Relaxed structures: Hf4ZrC5

Films of Hf4ZrC5 with (110) faces were cut to different thicknesses. Each has the bulk's composition, and bare surfaces. Indices refer to the conventional cell of the ordered crystal (I4/mmm). On the cubic axes of the simpler crystal in which Zr and Hf aren't told apart, (110) is of the type {100}. The in-plane lattice was held at the bulk's, and all atoms relaxed.

Hf4ZrC5 (I4/mmm), relaxed in r2SCAN:
{"group": "I4/mmm", "cell": {"a": 3.293, "c": 23.261}, "sites": [["C", "2a", 0, 0, 0], ["C", "4e", 0, 0, 0.2002], ["C", "4e", 0, 0, 0.3991], ["Hf", "4e", 0, 0, 0.1006], ["Hf", "4e", 0, 0, 0.2997], ["Zr", "2b", 0, 0, 0.5]]}

Hf4ZrC5 (I4/mmm), relaxed in PBEsol:
{"group": "I4/mmm", "cell": {"a": 3.267, "c": 23.087}, "sites": [["C", "2a", 0, 0, 0], ["C", "4e", 0, 0, 0.2002], ["C", "4e", 0, 0, 0.3992], ["Hf", "4e", 0, 0, 0.1005], ["Hf", "4e", 0, 0, 0.2998], ["Zr", "2b", 0, 0, 0.5]]}

The (110) surface of Hf4ZrC5 (I4/mmm), 4.6 Å film, relaxed in r2SCAN:
20
Lattice="4.6564 0 0 -2.3282 11.6307 0 0 0 15.3103" pbc="T T F"
Zr 0 0 6.533
C 2.328 0 6.55
C 0 2.347 6.549
C 2.328 4.657 6.546
C 0 6.974 6.546
C 2.328 9.283 6.549
Hf 2.328 2.338 6.572
Hf 0 4.659 6.563
Hf 2.328 6.972 6.563
Hf 0 9.292 6.572
Hf 0 2.338 8.738
Hf 2.328 4.659 8.747
Hf 0 6.972 8.747
Hf 2.328 9.292 8.738
C 0 0 8.761
Zr 2.328 0 8.778
C 2.328 2.347 8.761
C 0 4.657 8.764
C 2.328 6.974 8.764
C 0 9.283 8.761

The (110) surface of Hf4ZrC5 (I4/mmm), 4.6 Å film, relaxed in PBEsol:
20
Lattice="4.6206 0 0 -2.3103 11.5437 0 0 0 15.3103" pbc="T T F"
Zr 0 0 6.54
C 0 2.327 6.546
C 2.31 4.622 6.543
C 0 6.922 6.543
C 2.31 9.217 6.546
C 2.31 0 6.55
Hf 2.31 2.319 6.575
Hf 0 4.623 6.567
Hf 2.31 6.921 6.567
Hf 0 9.225 6.575
Hf 0 2.319 8.735
Hf 2.31 4.623 8.743
Hf 0 6.921 8.743
Hf 2.31 9.225 8.735
C 0 0 8.76
Zr 2.31 0 8.771
C 2.31 2.327 8.764
C 0 4.622 8.767
C 2.31 6.922 8.767
C 0 9.217 8.764

The (110) surface of Hf4ZrC5 (I4/mmm), 6.9 Å film, relaxed in r2SCAN:
30
Lattice="4.6564 0 0 -2.3282 11.6307 0 0 0 17.6206" pbc="T T F"
Zr 0 0 6.534
C 2.328 0 6.494
C 0 2.349 6.518
C 2.328 4.655 6.52
C 0 6.975 6.52
C 2.328 9.281 6.518
Hf 2.328 2.342 6.579
Hf 0 4.657 6.58
Hf 2.328 6.974 6.58
Hf 0 9.289 6.579
C 0 0 8.81
Zr 2.328 0 8.81
Hf 0 2.328 8.81
C 2.328 2.341 8.81
C 0 4.656 8.81
Hf 2.328 4.658 8.81
Hf 0 6.972 8.81
C 2.328 6.975 8.81
C 0 9.29 8.81
Hf 2.328 9.303 8.81
Hf 2.328 2.342 11.042
Hf 0 4.657 11.04
Hf 2.328 6.974 11.04
Hf 0 9.289 11.042
Zr 0 0 11.087
C 2.328 0 11.126
C 0 2.349 11.103
C 2.328 4.655 11.101
C 0 6.975 11.101
C 2.328 9.281 11.103

The (110) surface of Hf4ZrC5 (I4/mmm), 6.9 Å film, relaxed in PBEsol:
30
Lattice="4.6206 0 0 -2.3103 11.5437 0 0 0 17.6206" pbc="T T F"
C 2.31 0 6.5
C 0 2.329 6.52
C 2.31 4.621 6.52
C 0 6.923 6.52
C 2.31 9.215 6.52
Zr 0 0 6.553
Hf 2.31 2.322 6.593
Hf 0 4.622 6.594
Hf 2.31 6.921 6.594
Hf 0 9.222 6.593
C 0 0 8.81
Zr 2.31 0 8.81
Hf 0 2.31 8.81
C 2.31 2.322 8.81
C 0 4.62 8.81
Hf 2.31 4.623 8.81
Hf 0 6.921 8.81
C 2.31 6.923 8.81
C 0 9.222 8.81
Hf 2.31 9.233 8.81
Hf 2.31 2.322 11.028
Hf 0 4.622 11.027
Hf 2.31 6.921 11.027
Hf 0 9.222 11.028
Zr 0 0 11.068
C 2.31 0 11.121
C 0 2.329 11.101
C 2.31 4.621 11.101
C 0 6.923 11.101
C 2.31 9.215 11.101

The (110) surface of Hf4ZrC5 (I4/mmm), 9.2 Å film, relaxed in r2SCAN:
40
Lattice="4.6564 0 0 -2.3282 11.6307 0 0 0 19.9309" pbc="T T F"
Zr 0 0 6.513
C 2.328 0 6.465
C 0 2.351 6.495
C 2.328 4.657 6.497
C 0 6.973 6.497
C 2.328 9.28 6.495
Hf 2.328 2.345 6.569
Hf 0 4.66 6.572
Hf 2.328 6.971 6.572
Hf 0 9.285 6.569
C 0 0 8.782
Zr 2.328 0 8.808
Hf 0 2.331 8.814
C 2.328 2.342 8.796
C 0 4.655 8.801
Hf 2.328 4.656 8.824
Hf 0 6.974 8.824
C 2.328 6.976 8.801
C 0 9.289 8.796
Hf 2.328 9.3 8.814
Zr 0 0 11.122
C 2.328 0 11.149
C 0 2.342 11.135
Hf 2.328 2.331 11.117
Hf 0 4.656 11.106
C 2.328 4.655 11.13
C 0 6.976 11.13
Hf 2.328 6.974 11.106
Hf 0 9.3 11.117
C 2.328 9.289 11.135
Zr 2.328 0 13.418
Hf 0 2.345 13.362
C 2.328 2.351 13.436
C 0 4.657 13.434
Hf 2.328 4.66 13.359
Hf 0 6.971 13.359
C 2.328 6.973 13.434
C 0 9.28 13.436
Hf 2.328 9.285 13.362
C 0 0 13.466

The (110) surface of Hf4ZrC5 (I4/mmm), 9.2 Å film, relaxed in PBEsol:
40
Lattice="4.6206 0 0 -2.3103 11.5437 0 0 0 19.9309" pbc="T T F"
Zr 0 0 6.546
C 2.31 0 6.478
C 0 2.33 6.503
C 2.31 4.622 6.506
C 0 6.922 6.506
C 2.31 9.213 6.503
Hf 2.31 2.324 6.595
Hf 0 4.624 6.597
Hf 2.31 6.92 6.597
Hf 0 9.22 6.595
C 0 0 8.793
Zr 2.31 0 8.821
Hf 0 2.313 8.826
C 2.31 2.322 8.808
C 0 4.62 8.811
Hf 2.31 4.621 8.834
Hf 0 6.923 8.834
C 2.31 6.924 8.811
C 0 9.221 8.808
Hf 2.31 9.231 8.826
Zr 0 0 11.11
C 2.31 0 11.137
C 0 2.322 11.123
Hf 2.31 2.313 11.105
Hf 0 4.621 11.097
C 2.31 4.62 11.12
C 0 6.924 11.12
Hf 2.31 6.923 11.097
Hf 0 9.231 11.105
C 2.31 9.221 11.123
Hf 0 2.324 13.336
Hf 2.31 4.624 13.334
Hf 0 6.92 13.334
Hf 2.31 9.22 13.336
Zr 2.31 0 13.385
C 2.31 2.33 13.428
C 0 4.622 13.425
C 2.31 6.922 13.425
C 0 9.213 13.428
C 0 0 13.453
